Computed properties of Fe2CoPtB4 (Pm)

This crystal was derived from Fe2CoNiB4 (Pm; itself made from FeB by substitution) by replacing Ni by Pt.

Structure relaxed by PBEsol in the program VASP. Relaxed separately: the machine-learned potential PET-OMat-S.

Computing times, on virtual CPUs of a shared server
Method | k-points | One run
PBEsol (VASP) | 9×12×7 | 3.9 min on 8 CPUs
PET-OMat-S | n/a | under 1 s on 1 CPU
One run is the wall time to compute the 8-atom cell from scratch, at fixed geometry with those k-points, plus any analysis of its bands, orbitals and charges, which differs between methods.

The density of states is a broadened average over interpolated bands, and can be 20% or more from the value at the Fermi level itself. The spins were started parallel, and another order may lie lower.

The crystal is monoclinic (Pm). Its primitive cell in POSCAR format:
Fe2CoPtB4
1.0
3.9937 0 -0.0786
0 3.1032 0
-0.1044 0 5.3985
B Fe Co Pt
4 2 1 1
Direct
0.8699 0.5 0.0498
0.1225 0 0.9906
0.3962 0 0.4461
0.6191 0.5 0.5149
0.3748 0.5 0.175
0.6253 0 0.8358
0.8763 0 0.3099
0.116 0.5 0.6778

Property | Method and value
Formation energy (eV/atom) | PBEsol gives −0.310, PET-OMat-S gives −0.218
Spin moment per atom (μB) | PBEsol gives 0.12
Volume per atom (Å³) | PBEsol gives 8.36, PET-OMat-S gives 8.63
Bulk modulus (GPa) | PET-OMat-S gives 263
Density of states at E_F (states/eV per atom) | PBEsol gives 0.52

It has no band gap in PBEsol, and the states at the Fermi level are mainly Fe d.

At 0 K, PET-OMat-S finds no imaginary vibration in a supercell of 64 atoms.